Relaxed structures: MgNiF4

In MgNiF4, every Ni atom was replaced by Cr or Pd. Each began in the structure of MgNiF4, and the atoms and the lattice relaxed within its symmetry.

MgPdF4 (Cmmm), held on the lattice of MgNiF4, relaxed in PBE (Quantum ESPRESSO):
{"group": "Cmmm", "cell": {"a": 6.619, "b": 6.675, "c": 3.101}, "sites": [["F", "4g", 0.184, 0.5, 0], ["F", "4j", 0, 0.2163, 0.5], ["Mg", "2c", 0, 0.5, 0.5], ["Pd", "2a", 0, 0, 0]]}
